Al2Si4Se11 (P-1)

Al2Si4Se11 was built from Al2Si4O11 (P-1) by replacing O by Se.

Structure relaxed by HSE06+D3 in the program VASP. Relaxed separately: r2SCAN+D3(BJ) (VASP) and the machine-learned potential SevenNet-l3i5+D3(BJ).

Computing times, on virtual CPUs of a shared Intel Xeon server
Method | k-points | One run
HSE06+D3 (VASP) | 3×3×2 | 33 min on 16 CPUs
r2SCAN+D3(BJ) (VASP) | 4×4×2 | 5.7 min on 2 CPUs
r2SCAN+D4 (VASP) | 4×4×2 | 12 min on 2 CPUs
r2SCANh (VASP) | 2×2×1 | 3.6 min on 2 CPUs
SevenNet-l3i5+D3(BJ) | n/a | under 1 s on 1 CPU
One run is the wall time to compute the 17-atom cell from scratch, at fixed geometry with those k-points, plus any analysis of its bands, orbitals and charges, which differs between methods. Semilocal runs correct the energies, forces and stresses of HSE06+D3 (VASP) for a coarse k-mesh, and a single run's time leaves them out.

An atom moved by 1.2 Å as the cell relaxed, so its bonds may not be those that it was built with. A machine-learned potential finds that this structure, once disturbed, distorts and gains at least 57 meV per atom. HSE06+D3 (VASP): In tests on layered crystals, this functional mostly had a layer's own lattice within 1%, but put the layers 2 to 3% too far apart. The HSE06+D3 k-mesh is coarse, which can put its gap about 0.05 eV off.

The crystal is triclinic (P-1). Its primitive cell in fractional coordinates:
a, b, c = 6.517, 6.449, 12.937 Å; α, β, γ = 85.35°, 84.84°, 62.08°
Se 0 0 0
Se 0.0129 0.2134 0.3625
Se 0.9871 0.7866 0.6375
Se 0.2395 0.4745 0.8824
Se 0.7605 0.5255 0.1176
Se 0.3476 0.1351 0.636
Se 0.6524 0.8649 0.364
Se 0.6233 0.5025 0.6493
Se 0.3767 0.4975 0.3507
Se 0.4008 0.2298 0.1089
Se 0.5992 0.7702 0.8911
Al 0.2658 0.119 0.9508
Al 0.7342 0.881 0.0492
Si 0.2965 0.4675 0.7104
Si 0.7035 0.5325 0.2896
Si 0.3572 0.1847 0.2878
Si 0.6428 0.8153 0.7122

Band gap (eV): HSE06+D3 gives 2.53, r2SCAN+D3(BJ) gives 1.90
Formation energy (eV/atom): r2SCAN+D3(BJ) gives −0.492, SevenNet-l3i5+D3(BJ) gives −0.387
Volume per atom (Å³): HSE06+D3 gives 28.12, r2SCAN+D3(BJ) gives 27.52, SevenNet-l3i5+D3(BJ) gives 26.64
Bulk modulus (GPa): SevenNet-l3i5+D3(BJ) gives 19

In HSE06+D3 the valence edge is mainly Se p.

At 0 K, SevenNet-l3i5+D3(BJ) finds it unstable, with imaginary vibration at the zone centre (down to 74i cm⁻¹).